Relaxed structures: In7GaAs7Sb

One point defect at a time was put into In7GaAs7Sb: In-on-As antisite (site 5 of 5); Ga interstitial. The perfect cell has 32 atoms. Its lattice was held, and the atoms relaxed.

A neutral In-on-As antisite (site 5 of 5) in In7GaAs7Sb (Cm), 32-atom cell, relaxed in r2SCAN:
32
Lattice="0 8.6384 0 6.0904 -4.3192 -8.6483 -6.1068 -4.3192 -8.6599" pbc="T T T"
As 0.033 -4.319 -15.298
As 0.029 0 -15.28
As -2.939 -6.416 -13.06
As -2.939 -2.223 -13.06
In 1.521 0 -13.096
As 2.981 -6.441 -13.032
In 1.434 -4.319 -13.048
As 2.981 -2.197 -13.032
As 0.028 -4.319 -10.815
In -1.585 -2.273 -10.795
In 4.323 -2.074 -10.763
In 4.323 2.074 -10.763
In -1.585 2.273 -10.795
Sb 0.029 0 -10.708
In -4.337 0 -8.654
As -3.064 -2.324 -8.602
As 2.86 -2.09 -8.573
As 2.86 2.09 -8.573
As -3.064 2.324 -8.602
Ga -4.553 4.319 -8.575
In 1.416 4.319 -8.567
Ga 1.515 0 -8.522
In 4.623 -2.143 -6.604
As 0.021 0 -6.567
In 4.623 2.143 -6.604
In -1.491 -2.173 -6.462
In -1.491 2.173 -6.462
As 0.017 4.319 -6.329
In 1.551 0 -4.409
In 1.786 4.319 -4.326
In 0.031 4.319 -2.192
Sb -0.017 0 -2.06

A neutral In-on-As antisite (site 5 of 5) in In7GaAs7Sb (Cm), 32-atom cell, relaxed in PBEsol:
32
Lattice="0 8.6019 0 6.0682 -4.301 -8.6238 -6.0892 -4.301 -8.6386" pbc="T T T"
As 0.033 -4.301 -15.261
As 0.022 0 -15.236
In 1.51 0 -13.06
As -2.935 -6.386 -13.026
As 2.969 -6.415 -12.995
In 1.424 -4.301 -13.015
As -2.935 -2.216 -13.026
As 2.969 -2.187 -12.995
As 0.028 -4.301 -10.786
In -1.583 -2.263 -10.77
In -1.583 2.263 -10.77
In 4.305 -2.062 -10.733
Sb 0.027 0 -10.679
In 4.305 2.062 -10.733
As -3.054 -2.314 -8.582
In -4.321 0 -8.635
As -3.054 2.314 -8.582
Ga -4.544 4.301 -8.556
As 2.85 -2.083 -8.549
Ga 1.509 0 -8.498
As 2.85 2.083 -8.549
In 1.407 4.301 -8.541
In 4.607 -2.134 -6.585
In 4.607 2.134 -6.585
As 0.017 0 -6.548
In -1.489 -2.164 -6.448
In -1.489 2.164 -6.448
As 0.016 4.301 -6.307
In 1.537 0 -4.393
In 1.781 4.301 -4.316
In 0.039 4.301 -2.185
Sb -0.026 0 -2.053

A neutral Ga interstitial in In7GaAs7Sb (Cm), 32-atom cell, relaxed in r2SCAN:
33
Lattice="0 8.6384 0 6.0904 -4.3192 -8.6483 -6.1068 -4.3192 -8.6599" pbc="T T T"
As 0.049 -4.319 -15.15
As 0.076 0 -15.249
In 1.686 0 -13.079
In 1.537 -4.319 -12.983
Ga -1.506 0 -13.019
As 0.039 -4.319 -10.821
In -1.605 -2.29 -10.751
In 4.474 -2.068 -10.774
In 4.474 2.068 -10.774
In -1.605 2.29 -10.751
Sb 0.102 0 -10.675
In -4.559 0 -8.68
As -3.141 -2.25 -8.619
As 2.943 -2.062 -8.624
As 2.943 2.062 -8.624
As -3.141 2.25 -8.619
Ga -4.49 4.319 -8.573
In 1.526 4.319 -8.639
Ga 1.596 0 -8.475
In 4.602 -2.105 -6.59
As 0.028 0 -6.6
In 4.602 2.105 -6.59
In -1.508 -2.149 -6.548
In -1.508 2.149 -6.548
As -0.022 4.319 -6.52
As -2.988 -2.116 -4.367
As 3.034 -2.141 -4.361
In 1.448 0 -4.393
As -2.988 2.116 -4.367
As 3.034 2.141 -4.361
In 1.417 4.319 -4.335
As -0.017 4.319 -2.139
Sb 0.014 0 -1.996

A neutral Ga interstitial in In7GaAs7Sb (Cm), 32-atom cell, relaxed in PBEsol:
33
Lattice="0 8.6019 0 6.0682 -4.301 -8.6238 -6.0892 -4.301 -8.6386" pbc="T T T"
As 0.077 0 -15.216
As 0.044 -4.301 -15.108
Ga -1.497 0 -12.98
In 1.667 0 -13.041
In 1.526 -4.301 -12.948
As 0.035 -4.301 -10.792
In -1.601 -2.273 -10.734
In 4.455 -2.055 -10.747
In 4.455 2.055 -10.747
In -1.601 2.273 -10.734
Sb 0.109 0 -10.633
In -4.55 0 -8.657
As -3.129 -2.234 -8.603
As 2.936 -2.06 -8.599
As 2.936 2.06 -8.599
As -3.129 2.234 -8.603
Ga -4.468 4.301 -8.558
In 1.515 4.301 -8.616
Ga 1.6 0 -8.437
In 4.587 -2.103 -6.565
As 0.015 0 -6.581
In 4.587 2.103 -6.565
In -1.508 -2.144 -6.532
In -1.508 2.144 -6.532
As -0.022 4.301 -6.5
As -2.983 -2.108 -4.357
As 3.016 -2.123 -4.352
In 1.423 0 -4.378
As -2.983 2.108 -4.357
As 3.016 2.123 -4.352
In 1.422 4.301 -4.324
As -0.013 4.301 -2.135
Sb 0.007 0 -1.986
